Relaxed structures: BaCaSb4

Biaxial strain was applied to BaCaSb4 in the (001) plane. Positive strain is tensile. Indices refer to the conventional cell of the ordered crystal (Pm). The atoms and the rest of the lattice relaxed, so that the only stress is the imposed one.

BaCaSb4 (Pm), relaxed in PBE (VASP):
{"group": "Pm", "cell": {"a": 4.857, "b": 4.377, "c": 9.497, "beta": 102.85}, "sites": [["Ba", "1b", 0.4101, 0.5, 0.2801], ["Ca", "1a", 0.584, 0, 0.706], ["Sb", "1a", 0.1852, 0, 0.9577], ["Sb", "1a", 0.9741, 0, 0.424], ["Sb", "1b", 0.0563, 0.5, 0.64], ["Sb", "1b", 0.7903, 0.5, 0.9921]]}

BaCaSb4 (Pm), -0.8% biaxial strain in the (001) plane, relaxed in PBE (VASP):
{"group": "Pm", "cell": {"a": 4.822, "b": 4.338, "c": 9.568, "beta": 102.71}, "sites": [["Ba", "1b", 0.4066, 0.5, 0.2782], ["Ca", "1a", 0.5867, 0, 0.7065], ["Sb", "1a", 0.1899, 0, 0.9579], ["Sb", "1a", 0.972, 0, 0.4258], ["Sb", "1b", 0.0588, 0.5, 0.6411], ["Sb", "1b", 0.786, 0.5, 0.9905]]}

BaCaSb4 (Pm), +0.8% biaxial strain in the (001) plane, relaxed in PBE (VASP):
{"group": "Pm", "cell": {"a": 4.9, "b": 4.408, "c": 9.432, "beta": 103.05}, "sites": [["Ba", "1b", 0.4136, 0.5, 0.282], ["Ca", "1a", 0.5813, 0, 0.7058], ["Sb", "1a", 0.1804, 0, 0.9575], ["Sb", "1a", 0.9761, 0, 0.4221], ["Sb", "1b", 0.0537, 0.5, 0.6389], ["Sb", "1b", 0.7948, 0.5, 0.9938]]}

BaCaSb4 (Pm), +1.6% biaxial strain in the (001) plane, relaxed in PBE (VASP):
{"group": "Pm", "cell": {"a": 4.939, "b": 4.443, "c": 9.361, "beta": 103.23}, "sites": [["Ba", "1b", 0.4171, 0.5, 0.2839], ["Ca", "1a", 0.5786, 0, 0.7056], ["Sb", "1a", 0.1755, 0, 0.9572], ["Sb", "1a", 0.9782, 0, 0.42], ["Sb", "1b", 0.0512, 0.5, 0.6375], ["Sb", "1b", 0.7993, 0.5, 0.9957]]}

BaCaSb4 (Pm), +1.6% biaxial strain in the (001) plane, other dimensions held, relaxed in PBE (VASP):
{"group": "Pm", "cell": {"a": 4.939, "b": 4.443, "c": 9.507, "beta": 103.1}, "sites": [["Ba", "1b", 0.4162, 0.5, 0.2818], ["Ca", "1a", 0.5788, 0, 0.7065], ["Sb", "1a", 0.1754, 0, 0.9563], ["Sb", "1a", 0.9797, 0, 0.4232], ["Sb", "1b", 0.0508, 0.5, 0.6377], ["Sb", "1b", 0.7992, 0.5, 0.9945]]}
